Crystal record: CScMo (P3m1)

CScMo was built from CV2 (P-3m1) by making a 3 + 3 superlattice of V and Mo (0001) planes, then replacing V by Sc.

Structure relaxed by r2SCAN in the program VASP. Also run on that structure: MGGAC (VASP). Relaxed separately: PBEsol (GPAW) and the machine-learned potential PET-OMat-S.

Computing times, on virtual CPUs of a shared AMD EPYC server
Method | k-points | One run
r2SCAN (VASP) | 13×13×3 | not given
r2SCAN (GPAW) | 13×13×3 | 3.1 min on 8 CPUs
PBEsol (GPAW) | 13×13×3 | 1.9 min on 6 CPUs
MGGAC (VASP) | 13×13×3 | not given
PET-OMat-S | n/a | under 1 s on 1 CPU
One run is the wall time to compute the 9-atom cell from scratch, at fixed geometry with those k-points, plus any analysis of its bands, orbitals and charges, which differs between methods.

The formation energy's elemental references include diamond-cubic C. MGGAC is a meta-GGA whose exchange comes from a model hole and depends on the kinetic energy density alone. The density of states is a broadened average over interpolated bands, and can be 20% or more from the value at the Fermi level itself.

The crystal is trigonal (P3m1). Its primitive cell in JSON:
{"lattice_angstrom": [[3.1625, 0.0, 0.0], [-1.5813, 2.7388, 0.0], [0.0, 0.0, 15.2879]], "species": ["C", "C", "C", "Mo", "Mo", "Mo", "Sc", "Sc", "Sc"], "fractional": [[0.0, 0.0, 0.0286], [0.0, 0.0, 0.326], [0.0, 0.0, 0.6551], [0.3333, 0.6667, 0.1021], [0.3333, 0.6667, 0.3958], [0.6667, 0.3333, 0.2508], [0.3333, 0.6667, 0.7331], [0.6667, 0.3333, 0.5657], [0.6667, 0.3333, 0.9427]]}

Property | Method and value
Formation energy (eV/atom) | r2SCAN gives −0.309, PBEsol gives −0.272, PET-OMat-S gives −0.262
Volume per atom (Å³) | r2SCAN gives 14.71, PBEsol gives 14.29, PET-OMat-S gives 14.69
Density of states at E_F (states/eV per atom) | r2SCAN gives 0.57, PBEsol gives 0.67, MGGAC gives 0.48

It has no band gap in r2SCAN, and the states at the Fermi level are mainly Mo d and Sc d.

At 0 K, PET-OMat-S finds it unstable against strain.